Crystal record: Li4Y3GaSe8 (R3m)

Li4Y3GaSe8 was derived from LiInSe2 (R3m; itself made from CdS by substitution) by replacing 25% of the In by Ga in an ordered pattern, then replacing In by Y.

Method
PBE: plane-wave DFT (VASP), gave the structure
HSE06@PBE: hybrid DFT (GPAW), at the PBE geometry
PBEsol: plane-wave DFT (GPAW), at the PBE geometry

Computing times, on virtual CPUs of a shared server
Method | k-points | One run
PBE (VASP) | 4×4×4 | not given
PBEsol (GPAW) | 4×4×4 | 5.5 min on 4 CPUs
HSE06@PBE (GPAW) | 3×3×3 | 6.1 min on 6 CPUs
One run is the wall time to compute the 16-atom cell from scratch, at fixed geometry with those k-points, plus any analysis of its bands, orbitals and charges, which differs between methods.

Structure
The crystal is trigonal (R3m). Its primitive cell in POSCAR format:
Li4Y3GaSe8
1.0
-8.7647 0 0
4.3823 -7.5904 0
0 5.0603 6.834
Li Se Ga Y
4 8 1 3
Direct
0.9852 0.9704 0.4694
0.9852 0.4842 0.4694
0.4861 0.9721 0.4582
0.499 0.4842 0.4694
0.1295 0.7588 0.3881
0.1318 0.2636 0.3954
0.6293 0.7588 0.3881
0.6293 0.2586 0.3881
0.1096 0.2191 0.8803
0.1096 0.7707 0.8803
0.6177 0.2354 0.8531
0.6611 0.7707 0.8803
0.0175 0.035 0.0526
0.0035 0.5063 0.0091
0.5028 0.0056 0.0091
0.5028 0.5063 0.0091

Li has 4 Se at 2.56 to 2.81 Å; Y has 4 Se at 2.59 to 2.81 Å; Ga has 4 Se at 2.34 to 2.56 Å.

Properties
Property | PBE | HSE06@PBE | PBEsol
Band gap (eV) | 0.67 | 1.46 | 0.59
Formation energy (eV/atom) | −1.267 | n/a | n/a
Volume per atom (Å³) | 28.42 | n/a | n/a
Harmonic-mean electron mass (m_e) | 0.351 | n/a | 0.336

In PBE the gap is nearly direct; the valence edge is mainly Se p. The machine-learned potential PET-OMAD-S has no result, as it relaxes the crystal to another structure.